Relaxed structures: CdSn5O6

The amount of N in CdSn5O6 was varied, by putting it in place of one O atom (site 3 of 6) in cells of 24 and 12 atoms. In each cell the atoms and the lattice relaxed.

N substituting for O (site 3 of 6) in CdSn5O6 (Pm), 8.33% N, relaxed in PBE+D3(BJ) (VASP):
24
Lattice="-5.9934 -3.9209 0.1114 5.9934 -3.9209 -0.1114 -0.9749 -3.9209 8.8011" pbc="T T T"
O 5.815 -3.945 -0.042
O -0.178 -3.897 0.07
O -1.071 -5.881 1.564
O -1.119 -1.96 1.617
Sn -0.244 -7.849 2.226
Sn -3.187 -5.881 2.213
Sn 2.787 -5.881 2.179
Sn -0.244 -3.914 2.226
O 3.639 -3.88 2.73
O -2.355 -3.961 2.841
N 2.591 -5.881 4.332
O -3.436 -5.881 4.356
Sn -2.564 -7.866 5.084
Sn -2.564 -3.897 5.084
Sn 0.554 -5.881 5.169
Sn -5.517 -5.881 5.291
O 1.427 -7.91 5.781
O -4.567 -7.774 5.892
O 0.176 -5.881 7.327
O 0.093 -9.802 7.359
Cd 1.008 -7.858 8.026
Sn -1.887 -9.802 8.149
Cd -4.986 -7.825 8.137
Sn -1.863 -5.881 8.112

N substituting for O (site 3 of 6) in CdSn5O6 (Pm), 16.7% N, relaxed in PBE+D3(BJ) (VASP):
12
Lattice="0 -3.9058 0 -6.065 0 0.1684 1.0752 0 -8.6845" pbc="T T T"
O 0.877 0 -8.63
O -0.045 -1.953 -7.14
Sn -2.159 -1.953 -6.47
Sn 0.793 0 -6.485
O -1.312 0 -5.912
N -2.455 -1.953 -4.325
Sn -1.639 0 -3.67
Sn -4.482 -1.953 -3.401
O -3.603 0 -2.753
O -4.907 -1.953 -1.245
Sn -0.878 -1.953 -0.715
Cd -4.064 0 -0.519
